Relaxed structures: HgGaAlSe3Te

In HgGaAlSe3Te, every Hg atom was replaced by Mg or Cd. Each began in the structure of HgGaAlSe3Te, and the atoms and the lattice relaxed within its symmetry.

HgGaAlSe3Te (P1), relaxed in HSE06 (VASP):
7
Lattice="5.8816 -0.0113 0.0064 -0.1329 5.9545 0.0157 -2.816 -2.853 5.5653" pbc="T T T"
Al 2.776 3.071 0.044
Se 1.479 1.668 1.494
Se 4.17 4.374 1.507
Ga -0.121 3.015 2.733
Te 1.473 -1.148 3.951
Se -1.422 1.492 4.108
Hg 3.015 -2.826 5.53

HgGaAlSe3Te (P1), relaxed in MS0 (VASP):
7
Lattice="5.8869 -0.0097 0.0054 -0.1314 5.9488 0.0128 -2.8203 -2.8538 5.5738" pbc="T T T"
Al 2.777 3.078 0.046
Se 1.49 1.645 1.487
Se 4.19 4.371 1.51
Ga -0.102 2.986 2.726
Te 1.476 -1.151 3.955
Se -1.43 1.506 4.129
Hg 2.977 -2.803 5.53

HgGaAlSe3Te (P1), relaxed in LDA (SIESTA):
7
Lattice="5.7384 -0.0082 -0.0152 -0.1269 5.7941 -0.0085 -2.7693 -2.8005 5.5377" pbc="T T T"
Al 2.701 2.992 0.003
Se 1.499 1.56 1.513
Se 4.007 4.344 1.508
Ga -0.133 2.931 2.704
Te 1.501 -1.086 3.888
Se -1.49 1.368 3.993
Hg 2.94 -2.797 5.503

MgGaAlSe3Te (P1), relaxed in PBEsol (VASP):
7
Lattice="5.7891 -0.0059 -0.0132 -0.1255 5.8939 0.0117 -2.7928 -2.8304 5.4808" pbc="T T T"
Mg 0.032 -0.013 0.039
Se 4.094 4.408 1.439
Se 1.449 1.626 1.458
Ga -0.146 2.998 2.685
Te 1.494 -1.165 3.898
Se -1.507 1.48 4.007
Al -0.07 0.218 5.476

MgGaAlSe3Te (P1), relaxed in r2SCAN (VASP):
7
Lattice="5.8462 -0.0041 -0.0081 -0.1249 5.945 0.0134 -2.8164 -2.8542 5.5108" pbc="T T T"
Mg 0.027 -0.011 0.039
Se 1.43 1.669 1.431
Se 4.166 4.413 1.418
Ga -0.143 3.026 2.7
Te 1.478 -1.205 3.953
Se -1.477 1.531 4.071
Al -0.064 0.22 5.513

MgGaAlSe3Te (P1), relaxed in LDA (SIESTA):
7
Lattice="5.7242 0.0011 -0.0209 -0.1171 5.8266 0.002 -2.7723 -2.8107 5.4913" pbc="T T T"
Mg 0.026 -0.016 0.037
Se 4.029 4.387 1.439
Se 1.458 1.587 1.464
Ga -0.143 2.961 2.688
Te 1.495 -1.135 3.893
Se -1.517 1.431 3.99
Al -0.077 0.203 5.475

CdGaAlSe3Te (P1), relaxed in PBEsol (VASP):
7
Lattice="5.8053 -0.0112 -0.0095 -0.1313 5.8811 0.0083 -2.7944 -2.8248 5.5268" pbc="T T T"
Al 2.732 3.038 0.011
Se 1.479 1.618 1.499
Se 4.083 4.38 1.492
Ga -0.139 2.984 2.706
Te 1.491 -1.132 3.906
Se -1.483 1.442 4.022
Cd 3.007 -2.827 5.515

CdGaAlSe3Te (P1), relaxed in MS0 (VASP):
7
Lattice="5.8963 -0.003 0.0031 -0.1248 5.9659 0.0097 -2.8305 -2.8683 5.5914" pbc="T T T"
Al 2.783 3.074 0.028
Se 1.455 1.686 1.472
Se 4.188 4.39 1.482
Ga -0.123 3.046 2.762
Te 1.486 -1.173 3.987
Se -1.426 1.501 4.119
Cd 2.912 3.103 5.584

CdGaAlSe3Te (P1), relaxed in LDA (SIESTA):
7
Lattice="5.7269 -0.0027 -0.0183 -0.121 5.8025 -0.0026 -2.7693 -2.8017 5.5356" pbc="T T T"
Cd 5.723 -0.001 -0.013
Al 2.697 2.998 -0.005
Se 1.486 1.572 1.501
Se 4.008 4.36 1.485
Ga -0.138 2.942 2.706
Te 1.494 -1.104 3.903
Se -1.5 1.389 4.001
